Relaxed structures: La2Pt3NiIn2

One point defect at a time was put into La2Pt3NiIn2: In-on-Ni antisite; In vacancy (next to 6 Pt); Ni-on-Pt antisite (next to 3 In, 4 La, 1 Ni and 3 Pt). The perfect cell has 32 atoms. Its lattice was held, and the atoms relaxed.

La2Pt3NiIn2 (P3m1), relaxed in r2SCAN:
{"group": "P3m1", "cell": {"a": 4.591, "c": 9.541}, "sites": [["In", "1c", "2/3", "1/3", 0.2525], ["In", "1c", "2/3", "1/3", 0.7455], ["La", "1a", 0, 0, 0.9999], ["La", "1b", "1/3", "2/3", 0.5012], ["Ni", "1a", 0, 0, 0.7007], ["Pt", "1a", 0, 0, 0.3359], ["Pt", "1b", "1/3", "2/3", 0.1738], ["Pt", "1b", "1/3", "2/3", 0.8137]]}

La2Pt3NiIn2 (P3m1), relaxed in PBEsol:
{"group": "P3m1", "cell": {"a": 4.574, "c": 9.199}, "sites": [["In", "1c", "2/3", "1/3", 0.2546], ["In", "1c", "2/3", "1/3", 0.7465], ["La", "1a", 0, 0, 0.0009], ["La", "1b", "1/3", "2/3", 0.4962], ["Ni", "1a", 0, 0, 0.3149], ["Pt", "1a", 0, 0, 0.6583], ["Pt", "1b", "1/3", "2/3", 0.176], ["Pt", "1b", "1/3", "2/3", 0.8296]]}

La2Pt3NiIn2 (P3m1), relaxed in r2SCAN+rVV10:
{"group": "P3m1", "cell": {"a": 4.577, "c": 9.383}, "sites": [["In", "1c", "2/3", "1/3", 0.253], ["In", "1c", "2/3", "1/3", 0.7454], ["La", "1a", 0, 0, 0.9994], ["La", "1b", "1/3", "2/3", 0.5031], ["Ni", "1a", 0, 0, 0.6918], ["Pt", "1a", 0, 0, 0.3391], ["Pt", "1b", "1/3", "2/3", 0.1721], ["Pt", "1b", "1/3", "2/3", 0.8193]]}

A neutral In-on-Ni antisite in La2Pt3NiIn2 (P3m1), 32-atom cell, relaxed in r2SCAN:
{"group": "P3m1", "cell": {"a": 9.183, "c": 9.541}, "sites": [["In", "1a", 0, 0, 0.3424], ["In", "1b", "1/3", "2/3", 0.2443], ["In", "1b", "1/3", "2/3", 0.7636], ["In", "3d", 0.3269, 0.1634, 0.7426], ["In", "3d", 0.3469, 0.1735, 0.247], ["La", "1a", 0, 0, 0.9925], ["La", "1c", "2/3", "1/3", 0.498], ["La", "3d", 0.1805, 0.361, 0.5043], ["La", "3d", 0.5004, 0.0009, 0.998], ["Ni", "3d", 0.0026, 0.5013, 0.2961], ["Pt", "1a", 0, 0, 0.6316], ["Pt", "1c", "2/3", "1/3", 0.1679], ["Pt", "1c", "2/3", "1/3", 0.8233], ["Pt", "3d", 0.1642, 0.3284, 0.1935], ["Pt", "3d", 0.1646, 0.3292, 0.8286], ["Pt", "3d", 0.5008, 0.0017, 0.6712]]}

A neutral In-on-Ni antisite in La2Pt3NiIn2 (P3m1), 32-atom cell, relaxed in PBEsol:
{"group": "P3m1", "cell": {"a": 9.148, "c": 9.199}, "sites": [["In", "1a", 0, 0, 0.3448], ["In", "1b", "1/3", "2/3", 0.2428], ["In", "1b", "1/3", "2/3", 0.7635], ["In", "3d", 0.3294, 0.1647, 0.7419], ["In", "3d", 0.3466, 0.1733, 0.2486], ["La", "1a", 0, 0, 0.9933], ["La", "1c", "2/3", "1/3", 0.4949], ["La", "3d", 0.1799, 0.3599, 0.501], ["La", "3d", 0.5003, 0.0005, 0.9992], ["Ni", "3d", 0.0033, 0.5017, 0.312], ["Pt", "1a", 0, 0, 0.6425], ["Pt", "1c", "2/3", "1/3", 0.1617], ["Pt", "1c", "2/3", "1/3", 0.8278], ["Pt", "3d", 0.1646, 0.3293, 0.18], ["Pt", "3d", 0.1649, 0.3299, 0.8321], ["Pt", "3d", 0.5006, 0.0013, 0.6638]]}

A neutral In-on-Ni antisite in La2Pt3NiIn2 (P3m1), 32-atom cell, relaxed in r2SCAN+rVV10:
{"group": "P3m1", "cell": {"a": 9.154, "c": 9.383}, "sites": [["In", "1a", 0, 0, 0.3438], ["In", "1b", "1/3", "2/3", 0.2435], ["In", "1b", "1/3", "2/3", 0.7639], ["In", "3d", 0.3279, 0.164, 0.7423], ["In", "3d", 0.3462, 0.1731, 0.2481], ["La", "1a", 0, 0, 0.993], ["La", "1c", "2/3", "1/3", 0.4963], ["La", "3d", 0.1804, 0.3609, 0.5024], ["La", "3d", 0.5004, 0.0009, 0.9988], ["Ni", "3d", 0.0026, 0.5013, 0.3029], ["Pt", "1a", 0, 0, 0.6366], ["Pt", "1c", "2/3", "1/3", 0.167], ["Pt", "1c", "2/3", "1/3", 0.8248], ["Pt", "3d", 0.1644, 0.3288, 0.1868], ["Pt", "3d", 0.1647, 0.3294, 0.83], ["Pt", "3d", 0.5007, 0.0014, 0.6682]]}

A neutral In vacancy (next to 6 Pt) in La2Pt3NiIn2 (P3m1), 32-atom cell, relaxed in r2SCAN:
{"group": "P3m1", "cell": {"a": 9.183, "c": 9.541}, "sites": [["In", "1b", "1/3", "2/3", 0.2489], ["In", "3d", 0.3209, 0.1604, 0.7439], ["In", "3d", 0.3287, 0.1644, 0.2576], ["La", "1a", 0, 0, 0.9963], ["La", "1c", "2/3", "1/3", 0.5138], ["La", "3d", 0.0019, 0.5009, 0.9972], ["La", "3d", 0.1779, 0.3557, 0.5012], ["Ni", "1a", 0, 0, 0.3234], ["Ni", "3d", 0.5001, 0.0002, 0.2913], ["Pt", "1a", 0, 0, 0.6016], ["Pt", "1c", "2/3", "1/3", 0.2055], ["Pt", "1c", "2/3", "1/3", 0.8372], ["Pt", "3d", 0.005, 0.5025, 0.6769], ["Pt", "3d", 0.1658, 0.3317, 0.185], ["Pt", "3d", 0.1706, 0.3412, 0.8249]]}

A neutral In vacancy (next to 6 Pt) in La2Pt3NiIn2 (P3m1), 32-atom cell, relaxed in PBEsol:
{"group": "P3m1", "cell": {"a": 9.148, "c": 9.199}, "sites": [["In", "1b", "1/3", "2/3", 0.2491], ["In", "3d", 0.3272, 0.1636, 0.7448], ["In", "3d", 0.331, 0.1655, 0.2568], ["La", "1a", 0, 0, 0.9925], ["La", "1c", "2/3", "1/3", 0.508], ["La", "3d", 0.0032, 0.5016, 0.9989], ["La", "3d", 0.175, 0.35, 0.4989], ["Ni", "1a", 0, 0, 0.3212], ["Ni", "3d", 0.0001, 0.5001, 0.3078], ["Pt", "1a", 0, 0, 0.622], ["Pt", "1c", "2/3", "1/3", 0.1877], ["Pt", "1c", "2/3", "1/3", 0.8412], ["Pt", "3d", 0.0065, 0.5033, 0.6699], ["Pt", "3d", 0.1656, 0.3313, 0.1761], ["Pt", "3d", 0.1709, 0.3417, 0.8266]]}

A neutral In vacancy (next to 6 Pt) in La2Pt3NiIn2 (P3m1), 32-atom cell, relaxed in r2SCAN+rVV10:
{"group": "P3m1", "cell": {"a": 9.154, "c": 9.383}, "sites": [["In", "1a", 0, 0, 0.2484], ["In", "3d", 0.5018, 0.0035, 0.2575], ["In", "3d", 0.5047, 0.0094, 0.7444], ["La", "1b", "1/3", "2/3", 0.51], ["La", "1c", "2/3", "1/3", 0.9945], ["La", "3d", 0.1655, 0.3311, 0.9985], ["La", "3d", 0.3132, 0.1566, 0.4996], ["Ni", "1c", "2/3", "1/3", 0.323], ["Ni", "3d", 0.1666, 0.3333, 0.2992], ["Pt", "1b", "1/3", "2/3", 0.196], ["Pt", "1b", "1/3", "2/3", 0.8386], ["Pt", "1c", "2/3", "1/3", 0.6118], ["Pt", "3d", 0.1638, 0.3276, 0.6739], ["Pt", "3d", 0.3253, 0.1626, 0.8256], ["Pt", "3d", 0.3354, 0.1677, 0.1808]]}

A neutral Ni-on-Pt antisite (next to 3 In, 4 La, 1 Ni and 3 Pt) in La2Pt3NiIn2 (P3m1), 32-atom cell, relaxed in r2SCAN:
{"group": "P3m1", "cell": {"a": 9.183, "c": 9.541}, "sites": [["In", "1b", "1/3", "2/3", 0.2543], ["In", "1b", "1/3", "2/3", 0.7498], ["In", "3d", 0.3308, 0.1654, 0.7436], ["In", "3d", 0.334, 0.167, 0.2553], ["La", "1a", 0, 0, 0.0012], ["La", "1c", "2/3", "1/3", 0.4976], ["La", "3d", 0.1659, 0.3318, 0.4987], ["La", "3d", 0.5001, 0.0002, 0.9986], ["Ni", "1a", 0, 0, 0.2965], ["Ni", "1a", 0, 0, 0.7016], ["Ni", "3d", 0.0006, 0.5003, 0.3004], ["Pt", "1c", "2/3", "1/3", 0.1843], ["Pt", "1c", "2/3", "1/3", 0.8218], ["Pt", "3d", 0.0002, 0.5001, 0.6612], ["Pt", "3d", 0.1648, 0.3296, 0.8217], ["Pt", "3d", 0.167, 0.3339, 0.1873]]}

A neutral Ni-on-Pt antisite (next to 3 In, 4 La, 1 Ni and 3 Pt) in La2Pt3NiIn2 (P3m1), 32-atom cell, relaxed in PBEsol:
{"group": "P3m1", "cell": {"a": 9.148, "c": 9.199}, "sites": [["In", "1b", "1/3", "2/3", 0.2595], ["In", "1b", "1/3", "2/3", 0.7433], ["In", "3d", 0.3321, 0.166, 0.7449], ["In", "3d", 0.3357, 0.1679, 0.2535], ["La", "1a", 0, 0, 0.0005], ["La", "1c", "2/3", "1/3", 0.4945], ["La", "3d", 0.0027, 0.5014, 0.9996], ["La", "3d", 0.163, 0.326, 0.4972], ["Ni", "1a", 0, 0, 0.3017], ["Ni", "1a", 0, 0, 0.6957], ["Ni", "3d", 0.0011, 0.5005, 0.3181], ["Pt", "1c", "2/3", "1/3", 0.171], ["Pt", "1c", "2/3", "1/3", 0.8271], ["Pt", "3d", 0.1656, 0.3312, 0.8256], ["Pt", "3d", 0.1673, 0.3346, 0.1786], ["Pt", "3d", 0.5001, 0.0002, 0.654]]}

A neutral Ni-on-Pt antisite (next to 3 In, 4 La, 1 Ni and 3 Pt) in La2Pt3NiIn2 (P3m1), 32-atom cell, relaxed in r2SCAN+rVV10:
{"group": "P3m1", "cell": {"a": 9.154, "c": 9.383}, "sites": [["In", "1b", "1/3", "2/3", 0.2573], ["In", "1b", "1/3", "2/3", 0.7464], ["In", "3d", 0.3316, 0.1658, 0.7442], ["In", "3d", 0.335, 0.1675, 0.2544], ["La", "1a", 0, 0, 0.001], ["La", "1c", "2/3", "1/3", 0.4954], ["La", "3d", 0.0014, 0.5007, 0.9992], ["La", "3d", 0.1641, 0.3283, 0.4976], ["Ni", "1a", 0, 0, 0.3001], ["Ni", "1a", 0, 0, 0.6977], ["Ni", "3d", 0.0008, 0.5004, 0.3108], ["Pt", "1c", "2/3", "1/3", 0.177], ["Pt", "1c", "2/3", "1/3", 0.8246], ["Pt", "3d", 0.1652, 0.3303, 0.8236], ["Pt", "3d", 0.1672, 0.3343, 0.1827], ["Pt", "3d", 0.5, 0, 0.6569]]}
